Relaxed structures: SnSiO4

Biaxial strain was applied to SnSiO4 in the (001) plane. Positive strain is tensile. Indices refer to the conventional cell of the ordered crystal (P2). The atoms and the rest of the lattice relaxed, so that the only stress is the imposed one.

SnSiO4 (P2), -2% biaxial strain in the (001) plane, relaxed in PBEsol (VASP):
{"group": "P2", "cell": {"a": 5.637, "b": 4.885, "c": 9.433, "beta": 91.76}, "sites": [["O", "2e", 0.0638, 0.2455, 0.366], ["O", "2e", 0.1798, 0.8209, 0.8695], ["O", "2e", 0.2078, 0.348, 0.0992], ["O", "2e", 0.2303, 0.8514, 0.5357], ["O", "2e", 0.3212, 0.8849, 0.2276], ["O", "2e", 0.473, 0.3403, 0.6855], ["Si", "1b", 0, 0.0472, 0.5], ["Si", "2e", 0.2749, 0.2124, 0.2504], ["Sn", "1a", 0, 0.6056, 0], ["Sn", "2e", 0.376, 0.7203, 0.7122]]}

SnSiO4 (P2), -1% biaxial strain in the (001) plane, relaxed in PBEsol (VASP):
{"group": "P2", "cell": {"a": 5.695, "b": 4.935, "c": 9.369, "beta": 91.8}, "sites": [["O", "2e", 0.0654, 0.2406, 0.3654], ["O", "2e", 0.1751, 0.8147, 0.8678], ["O", "2e", 0.2112, 0.35, 0.0989], ["O", "2e", 0.2287, 0.8517, 0.5359], ["O", "2e", 0.3279, 0.891, 0.226], ["O", "2e", 0.476, 0.3458, 0.6831], ["Si", "1b", 0, 0.0446, 0.5], ["Si", "2e", 0.2777, 0.2136, 0.2509], ["Sn", "1a", 0, 0.6005, 0], ["Sn", "2e", 0.3768, 0.72, 0.7123]]}

SnSiO4 (P2), +1% biaxial strain in the (001) plane, relaxed in PBEsol (VASP):
{"group": "P2", "cell": {"a": 5.81, "b": 5.035, "c": 9.274, "beta": 91.73}, "sites": [["O", "2e", 0.0701, 0.2329, 0.3652], ["O", "2e", 0.1674, 0.8003, 0.8659], ["O", "2e", 0.2161, 0.351, 0.099], ["O", "2e", 0.2248, 0.8533, 0.5374], ["O", "2e", 0.3418, 0.9035, 0.225], ["O", "2e", 0.4813, 0.358, 0.6793], ["Si", "1b", 0, 0.0407, 0.5], ["Si", "2e", 0.2834, 0.2167, 0.2526], ["Sn", "1a", 0, 0.5867, 0], ["Sn", "2e", 0.3769, 0.7207, 0.7127]]}

SnSiO4 (P2), +2% biaxial strain in the (001) plane, relaxed in PBEsol (VASP):
{"group": "P2", "cell": {"a": 5.867, "b": 5.084, "c": 9.233, "beta": 91.55}, "sites": [["O", "2e", 0.0727, 0.2293, 0.3651], ["O", "2e", 0.163, 0.7924, 0.8649], ["O", "2e", 0.2185, 0.3503, 0.0988], ["O", "2e", 0.2228, 0.8542, 0.5382], ["O", "2e", 0.3496, 0.9101, 0.2249], ["O", "2e", 0.4842, 0.3649, 0.6779], ["Si", "1b", 0, 0.039, 0.5], ["Si", "2e", 0.2865, 0.2185, 0.2533], ["Sn", "1a", 0, 0.5783, 0], ["Sn", "2e", 0.3763, 0.7217, 0.7128]]}

SnSiO4 (P2), +2% biaxial strain in the (001) plane, other dimensions held, relaxed in PBEsol (VASP):
{"group": "P2", "cell": {"a": 5.867, "b": 5.084, "c": 9.32, "beta": 91.81}, "sites": [["O", "2e", 0.0754, 0.2307, 0.3672], ["O", "2e", 0.1682, 0.7904, 0.8685], ["O", "2e", 0.2144, 0.3491, 0.102], ["O", "2e", 0.221, 0.8549, 0.5412], ["O", "2e", 0.3484, 0.9099, 0.2278], ["O", "2e", 0.4825, 0.3654, 0.679], ["Si", "1b", 0, 0.0403, 0.5], ["Si", "2e", 0.2864, 0.2189, 0.255], ["Sn", "1a", 0, 0.5771, 0], ["Sn", "2e", 0.3747, 0.722, 0.7142]]}
